Crystal record: Re4Fe7RhSi4 (P-43m)

This crystal was built from MnFe2Si (Fm-3m) by replacing 12.5% of the Fe by Rh in an ordered pattern, then replacing Mn by Re.

The geometry is from PBEsol (our DFT code, 420 eV cutoff) under symmetry constraints. Single-point runs followed with MS-PBEl (VASP). Values from the machine-learned potential MACE-MPA-0 follow a separate relaxation.

Computing times, on virtual CPUs of a shared AMD EPYC server
Method | k-points | One run
PBEsol (our DFT code) | 6×6×6 | 1.9 min on 1 CPU
MS-PBEl (VASP) | 6×6×6 | not given
r2SCAN (our DFT code) | 6×6×6 | 2 min on 1 CPU
MACE-MPA-0 | n/a | under 1 s on 1 CPU
PBEsol+DMFT (w2dynamics) | 8×8×8 | not given
One run is the wall time to compute the 16-atom cell from scratch, at fixed geometry with those k-points, plus any analysis of its bands, orbitals and charges, which differs between methods. DMFT's k-points and times are for primitive cells, which can have fewer atoms, and one run covers its bands and all the iterations of its loop.

MS-PBEl is a meta-GGA “made simple”, meant for molecules on metals. The density of states is a broadened average over interpolated bands, and can be 20% or more from the value at the Fermi level itself. Bulk Re4Fe7RhSi4 was computed with parallel spins. At its relaxed geometry under PBEsol, one antiparallel start ends about 35 meV per magnetic atom higher, and no other order was tried.

Method | Formation energy (eV/atom) | Spin moment per atom (μB) | Volume per atom (Å³) | Density of states within 0.4 eV of E_F (states/eV per atom)
PBEsol | −0.082 | 0.64 | 11.96 | 0.82
MACE-MPA-0 | −0.012 | n/a | 12.08 | n/a
MS-PBEl | n/a | 0.65 | n/a | 0.65

It has no band gap in PBEsol, and the states at the Fermi level are mainly Re d and Fe d. The hybrid HSE06 in our DFT code has no result, as its electronic state failed the program's own checks. The hybrid HSE03 in our DFT code has no result, as its electronic state failed the program's own checks. Dynamical mean-field theory (PBEsol+DMFT in w2dynamics; U = 6.6 eV and J = 0.82 eV on Fe d; U = 4.5 eV and J = 0.67 eV on Rh d) describes the paramagnet at 600 K. Such results depend on U and J. The paramagnet is a bad metal, in which d electrons of Fe scatter too strongly to form quasiparticles, so it has no mass enhancement. It has unscreened d moments of up to 1.4 μB.

At 0 K, r2SCAN in our DFT code finds no imaginary vibration at the zone centre, though MACE-MPA-0 finds it unstable, with imaginary vibration at the zone centre (down to 79i cm⁻¹).

data_Re4Fe7RhSi4
_symmetry_space_group_name_H-M 'P-43m'
_symmetry_Int_Tables_number 215
_cell_length_a 5.763
_cell_length_b 5.763
_cell_length_c 5.763
_cell_angle_alpha 90
_cell_angle_beta 90
_cell_angle_gamma 90
loop_
_atom_site_label
_atom_site_fract_x
_atom_site_fract_y
_atom_site_fract_z
Si1 0.251 0.251 0.251
Re1 0.2619 0.2619 0.7381
Rh1 0 0 0
Fe1 0 0.5 0.5
Fe2 0.5 0.5 0.5
Fe3 0 0 0.5